Computed properties of C10H6In2F4N4 (C2/m)

C10H6In2F4N4 was modelled from C10H6B2F4N4 (C2/m) by replacing B by In.

Method
VASP relaxed the cell in HSE06+D3, with PBE PAW potentials (H, C, N, F, In_d), a 520 eV cutoff, Gaussian smearing of 0.02 eV, 25% exact exchange screened at 0.2 1/Å, and energies, forces and stresses corrected to twice the k-points along each axis by r2SCAN's change. A copy was also relaxed with r2SCAN+D3(BJ) (our DFT code).

Computing times, on virtual CPUs of a shared AMD EPYC server
Method | k-points | One run
HSE06+D3 (VASP) | 3×3×3 | not given
r2SCAN+D3(BJ) (our DFT code) | 3×3×4 | 45 s on 1 CPU
r2SCAN+rVV10 (VASP) | 3×3×4 | not given
MN15-L (VASP) | 3×3×4 | not given
HISS (our DFT code) | 3×3×3 | 96 s on 2 CPUs
HSE06+BSE (VASP) | 3×3×5 | not given
One run is the wall time to compute the 26-atom cell from scratch, at fixed geometry with those k-points, plus any analysis of its bands, orbitals and charges, which differs between methods. Semilocal runs correct the energies, forces and stresses of HSE06+D3 (VASP) and HISS (our DFT code) for a coarse k-mesh, and a single run's time leaves them out. The time of a method with +BSE in its name includes its semilocal bands and screening, but not the run whose gap it borrows.

An atom moved by 1.5 Å as the cell relaxed, so its bonds may not be those that it was built with. The cell's proportions changed by 36% as it relaxed. The formation energy's elemental references include diamond-cubic C. HSE06+D3 (VASP): In tests on layered crystals, this functional mostly had a layer's own lattice within 1%, but put the layers 2 to 3% too far apart. The HSE06+D3 k-mesh is coarse, which can put its gap about 0.05 eV off.

Structure
data_C10H6In2F4N4
_symmetry_space_group_name_H-M 'C2/m'
_symmetry_Int_Tables_number 12
_cell_length_a 10.642
_cell_length_b 9.624
_cell_length_c 6.581
_cell_angle_alpha 90
_cell_angle_beta 93.87
_cell_angle_gamma 90
loop_
_atom_site_label
_atom_site_fract_x
_atom_site_fract_y
_atom_site_fract_z
H1 0.1491 0.2237 0.0899
H2 0.3287 0 0.524
In1 0 0.2002 0.5
C1 0.2853 0 0.666
C2 0.764 0 0.1745
C3 0.1769 0 0.0108
C4 0.14 0.1145 0.1222
N1 0.0862 0.0705 0.2874
F1 0.3897 0.1811 0.3223

Properties
Property | HSE06+D3 | r2SCAN+D3(BJ)
Band gap (eV) | 4.44 | 3.49
Formation energy (eV/atom) | n/a | −0.315
Volume per atom (Å³) | 12.93 | 12.23
Harmonic-mean electron mass (m_e) | 1.297 | 1.377

In HSE06+D3 the gap is nearly direct; the valence edge is mainly C p. Excitons were added by the Bethe-Salpeter equation (HSE06+BSE, in VASP), on PBEsol bands moved rigidly to the gap of HSE06+D3. In tests, such excitons' binding energies lay up to 35% above those of published calculations. The ions are held still. In a polar crystal their screening weakens the real binding, at times severalfold if it is well under 1 eV. The equation's k-mesh and limited bands can put its refractive index 5% off, or 10% near the absorption edge. HSE06's gap is often 1 to 3 eV too narrow in a wide-gap crystal, and about 1 eV in a thin film, which puts the excitons too low by as much, and an index up to 15% too high. In HSE06+BSE, the lowest direct exciton's binding energy is 1.18 eV and the mean refractive index at 589 nm is 1.84. The binding energy counts from the smallest direct gap, and that exciton is dark or weak.

Stability
At 0 K, rVV10 in our DFT code finds almost no stiffness against one strain.